Relaxed structures: SrMg2Ir2

Films of SrMg2Ir2 with (100) faces were cut to different thicknesses. Each has the bulk's composition, and bare surfaces. Indices refer to the conventional cell of the ordered crystal (I4/mmm). The in-plane lattice was held at the bulk's, and all atoms relaxed.

SrMg2Ir2 (I4/mmm), relaxed in r2SCAN (our DFT code):
{"group": "I4/mmm", "cell": {"a": 4.392, "c": 10.96}, "sites": [["Ir", "4e", 0, 0, 0.3895], ["Mg", "4d", 0, 0.5, 0.25], ["Sr", "2a", 0, 0, 0]]}

SrMg2Ir2 (I4/mmm), relaxed in PBEsol (VASP):
{"group": "I4/mmm", "cell": {"a": 4.369, "c": 10.927}, "sites": [["Ir", "4e", 0, 0, 0.3895], ["Mg", "4d", 0, 0.5, 0.25], ["Sr", "2a", 0, 0, 0]]}

SrMg2Ir2 (I4/mmm), relaxed in N12 (VASP):
{"group": "I4/mmm", "cell": {"a": 4.351, "c": 10.958}, "sites": [["Ir", "4e", 0, 0, 0.3897], ["Mg", "4d", 0, 0.5, 0.25], ["Sr", "2a", 0, 0, 0]]}

The (100) surface of SrMg2Ir2 (I4/mmm), 6.5 Å film, relaxed in r2SCAN (our DFT code):
15
Lattice="10.9598 0 0 0 4.3922 0 0 0 17.3646" pbc="T T F"
Mg 2.509 0 6.44
Mg 8.451 0 6.44
Ir 1.203 2.196 6.549
Ir 9.757 2.196 6.549
Sr 5.48 2.196 6.75
Sr 0 0 8.682
Ir 4.272 0 8.682
Ir 6.688 0 8.682
Mg 2.63 2.196 8.682
Mg 8.33 2.196 8.682
Sr 5.48 2.196 10.614
Ir 1.203 2.196 10.816
Ir 9.757 2.196 10.816
Mg 2.509 0 10.925
Mg 8.451 0 10.925

The (100) surface of SrMg2Ir2 (I4/mmm), 6.5 Å film, relaxed in PBEsol (VASP):
15
Lattice="10.9269 0 0 0 4.369 0 0 0 17.3646" pbc="T T F"
Mg 2.517 0 6.449
Mg 8.41 0 6.449
Ir 1.199 2.184 6.556
Ir 9.728 2.184 6.556
Sr 5.463 2.184 6.779
Sr 0 0 8.682
Ir 4.258 0 8.682
Ir 6.669 0 8.682
Mg 2.625 2.184 8.682
Mg 8.302 2.184 8.682
Sr 5.463 2.184 10.585
Ir 1.199 2.184 10.808
Ir 9.728 2.184 10.808
Mg 2.517 0 10.916
Mg 8.41 0 10.916

The (100) surface of SrMg2Ir2 (I4/mmm), 6.5 Å film, relaxed in N12 (VASP):
15
Lattice="10.9581 0 0 0 4.3508 0 0 0 17.3646" pbc="T T F"
Mg 2.538 0 6.503
Mg 8.42 0 6.503
Ir 1.198 2.175 6.543
Ir 9.76 2.175 6.543
Sr 5.479 2.175 6.771
Sr 0 0 8.682
Ir 4.268 0 8.682
Ir 6.69 0 8.682
Mg 2.627 2.175 8.682
Mg 8.331 2.175 8.682
Sr 5.479 2.175 10.594
Ir 1.198 2.175 10.822
Ir 9.76 2.175 10.822
Mg 2.538 0 10.861
Mg 8.42 0 10.861

The (100) surface of SrMg2Ir2 (I4/mmm), 8.7 Å film, relaxed in r2SCAN (our DFT code):
20
Lattice="10.9598 0 0 0 4.3922 0 0 0 19.5468" pbc="T T F"
Mg 2.447 0 6.373
Mg 8.513 0 6.373
Ir 1.197 2.196 6.719
Sr 5.48 2.196 6.656
Ir 9.763 2.196 6.719
Ir 4.248 0 8.415
Ir 6.711 0 8.415
Sr 0 0 8.75
Mg 2.698 2.196 8.779
Mg 8.262 2.196 8.779
Mg 2.782 0 10.768
Mg 8.178 0 10.768
Sr 5.48 2.196 10.797
Ir 1.232 2.196 11.131
Ir 9.728 2.196 11.131
Ir 4.283 0 12.828
Ir 6.677 0 12.828
Sr 0 0 12.891
Mg 3.033 2.196 13.174
Mg 7.927 2.196 13.174

The (100) surface of SrMg2Ir2 (I4/mmm), 8.7 Å film, relaxed in PBEsol (VASP):
20
Lattice="10.9269 0 0 0 4.369 0 0 0 19.5468" pbc="T T F"
Mg 2.446 0 6.365
Mg 8.481 0 6.365
Ir 1.192 2.184 6.749
Sr 5.463 2.184 6.678
Ir 9.735 2.184 6.749
Ir 4.238 0 8.414
Ir 6.689 0 8.414
Sr 0 0 8.758
Mg 2.695 2.184 8.798
Mg 8.231 2.184 8.798
Mg 2.768 0 10.748
Mg 8.159 0 10.748
Sr 5.463 2.184 10.789
Ir 1.226 2.184 11.133
Ir 9.701 2.184 11.133
Ir 4.271 0 12.798
Ir 6.655 0 12.798
Sr 0 0 12.869
Mg 3.018 2.184 13.182
Mg 7.909 2.184 13.182

The (100) surface of SrMg2Ir2 (I4/mmm), 8.7 Å film, relaxed in N12 (VASP):
20
Lattice="10.9581 0 0 0 4.3508 0 0 0 19.5468" pbc="T T F"
Mg 2.474 0 6.415
Mg 8.484 0 6.415
Ir 1.196 2.175 6.727
Sr 5.479 2.175 6.672
Ir 9.763 2.175 6.727
Ir 4.249 0 8.444
Ir 6.709 0 8.444
Sr 0 0 8.771
Mg 2.698 2.175 8.787
Mg 8.26 2.175 8.787
Mg 2.781 0 10.76
Mg 8.177 0 10.76
Sr 5.479 2.175 10.775
Ir 1.23 2.175 11.102
Ir 9.728 2.175 11.102
Ir 4.283 0 12.82
Ir 6.675 0 12.82
Sr 0 0 12.874
Mg 3.005 2.175 13.132
Mg 7.953 2.175 13.132

The (100) surface of SrMg2Ir2 (I4/mmm), 10.9 Å film, relaxed in r2SCAN (our DFT code):
25
Lattice="10.9598 0 0 0 4.3922 0 0 0 21.7291" pbc="T T F"
Mg 2.467 0 6.375
Mg 8.493 0 6.375
Ir 1.203 2.196 6.667
Sr 5.48 2.196 6.665
Ir 9.757 2.196 6.667
Ir 4.269 0 8.475
Ir 6.691 0 8.475
Sr 0 0 8.729
Mg 2.726 2.196 8.728
Mg 8.234 2.196 8.728
Mg 2.781 0 10.865
Mg 8.179 0 10.865
Ir 1.235 2.196 10.865
Sr 5.48 2.196 10.865
Ir 9.725 2.196 10.865
Sr 0 0 13
Mg 2.726 2.196 13.001
Mg 8.234 2.196 13.001
Ir 4.269 0 13.254
Ir 6.691 0 13.254
Ir 1.203 2.196 15.062
Sr 5.48 2.196 15.064
Ir 9.757 2.196 15.062
Mg 2.467 0 15.354
Mg 8.493 0 15.354

The (100) surface of SrMg2Ir2 (I4/mmm), 10.9 Å film, relaxed in PBEsol (VASP):
25
Lattice="10.9269 0 0 0 4.369 0 0 0 21.7291" pbc="T T F"
Mg 2.472 0 6.377
Mg 8.455 0 6.377
Ir 1.2 2.184 6.688
Sr 5.463 2.184 6.703
Ir 9.727 2.184 6.688
Ir 4.255 0 8.491
Ir 6.672 0 8.491
Sr 0 0 8.73
Mg 2.721 2.184 8.74
Mg 8.206 2.184 8.74
Mg 2.773 0 10.865
Mg 8.154 0 10.865
Ir 1.227 2.184 10.865
Sr 5.463 2.184 10.865
Ir 9.7 2.184 10.865
Sr 0 0 12.999
Mg 2.721 2.184 12.989
Mg 8.206 2.184 12.989
Ir 4.255 0 13.238
Ir 6.672 0 13.238
Ir 1.2 2.184 15.041
Sr 5.463 2.184 15.026
Ir 9.727 2.184 15.041
Mg 2.472 0 15.352
Mg 8.455 0 15.352

The (100) surface of SrMg2Ir2 (I4/mmm), 10.9 Å film, relaxed in N12 (VASP):
25
Lattice="10.9581 0 0 0 4.3508 0 0 0 21.7291" pbc="T T F"
Mg 2.502 0 6.432
Mg 8.456 0 6.432
Ir 1.202 2.175 6.669
Sr 5.479 2.175 6.702
Ir 9.756 2.175 6.669
Ir 4.269 0 8.524
Ir 6.689 0 8.524
Sr 0 0 8.735
Mg 2.719 2.175 8.735
Mg 8.239 2.175 8.735
Mg 2.776 0 10.865
Mg 8.182 0 10.865
Ir 1.223 2.175 10.865
Sr 5.479 2.175 10.865
Ir 9.735 2.175 10.865
Sr 0 0 12.994
Mg 2.719 2.175 12.994
Mg 8.239 2.175 12.994
Ir 4.269 0 13.205
Ir 6.689 0 13.205
Sr 5.479 2.175 15.028
Ir 1.202 2.175 15.06
Ir 9.756 2.175 15.06
Mg 2.502 0 15.297
Mg 8.456 0 15.297

The (100) surface of SrMg2Ir2 (I4/mmm), 13.1 Å film, relaxed in r2SCAN (our DFT code):
30
Lattice="10.9598 0 0 0 4.3922 0 0 0 23.9114" pbc="T T F"
Mg 2.456 0 6.36
Mg 8.504 0 6.36
Sr 5.48 2.196 6.647
Ir 1.199 2.196 6.679
Ir 9.76 2.196 6.679
Ir 4.256 0 8.426
Ir 6.704 0 8.426
Sr 0 0 8.726
Mg 2.708 2.196 8.741
Mg 8.252 2.196 8.741
Mg 2.748 0 10.782
Mg 8.212 0 10.782
Sr 5.48 2.196 10.831
Ir 1.218 2.196 10.973
Ir 9.742 2.196 10.973
Ir 4.262 0 12.938
Ir 6.698 0 12.938
Sr 0 0 13.08
Mg 2.732 2.196 13.129
Mg 8.227 2.196 13.129
Mg 2.772 0 15.17
Mg 8.188 0 15.17
Sr 5.48 2.196 15.185
Ir 1.224 2.196 15.485
Ir 9.736 2.196 15.485
Ir 4.281 0 17.233
Ir 6.679 0 17.233
Sr 0 0 17.264
Mg 3.024 2.196 17.551
Mg 7.936 2.196 17.551

The (100) surface of SrMg2Ir2 (I4/mmm), 13.1 Å film, relaxed in PBEsol (VASP):
30
Lattice="10.9269 0 0 0 4.369 0 0 0 23.9114" pbc="T T F"
Mg 2.458 0 6.363
Mg 8.469 0 6.363
Ir 1.197 2.184 6.711
Sr 5.463 2.184 6.684
Ir 9.73 2.184 6.711
Ir 4.242 0 8.436
Ir 6.685 0 8.436
Sr 0 0 8.736
Mg 2.705 2.184 8.764
Mg 8.222 2.184 8.764
Mg 2.74 0 10.782
Mg 8.187 0 10.782
Sr 5.463 2.184 10.843
Ir 1.214 2.184 10.981
Ir 9.713 2.184 10.981
Ir 4.25 0 12.931
Ir 6.677 0 12.931
Sr 0 0 13.068
Mg 2.723 2.184 13.13
Mg 8.204 2.184 13.13
Mg 2.759 0 15.147
Mg 8.168 0 15.147
Sr 5.463 2.184 15.175
Ir 1.221 2.184 15.475
Ir 9.706 2.184 15.475
Sr 0 0 17.228
Ir 4.267 0 17.2
Ir 6.66 0 17.2
Mg 3.005 2.184 17.548
Mg 7.921 2.184 17.548

The (100) surface of SrMg2Ir2 (I4/mmm), 13.1 Å film, relaxed in N12 (VASP):
30
Lattice="10.9581 0 0 0 4.3508 0 0 0 23.9114" pbc="T T F"
Mg 2.487 0 6.423
Mg 8.471 0 6.423
Ir 1.199 2.175 6.692
Sr 5.479 2.175 6.686
Ir 9.759 2.175 6.692
Ir 4.256 0 8.479
Ir 6.702 0 8.479
Sr 0 0 8.75
Mg 2.701 2.175 8.76
Mg 8.257 2.175 8.76
Mg 2.744 0 10.789
Mg 8.214 0 10.789
Sr 5.479 2.175 10.817
Ir 1.214 2.175 10.98
Ir 9.744 2.175 10.98
Ir 4.265 0 12.931
Ir 6.693 0 12.931
Sr 0 0 13.094
Mg 2.735 2.175 13.122
Mg 8.223 2.175 13.122
Mg 2.778 0 15.151
Mg 8.18 0 15.151
Sr 5.479 2.175 15.162
Ir 1.223 2.175 15.432
Ir 9.735 2.175 15.432
Sr 0 0 17.225
Ir 4.28 0 17.22
Ir 6.678 0 17.22
Mg 2.992 2.175 17.488
Mg 7.966 2.175 17.488
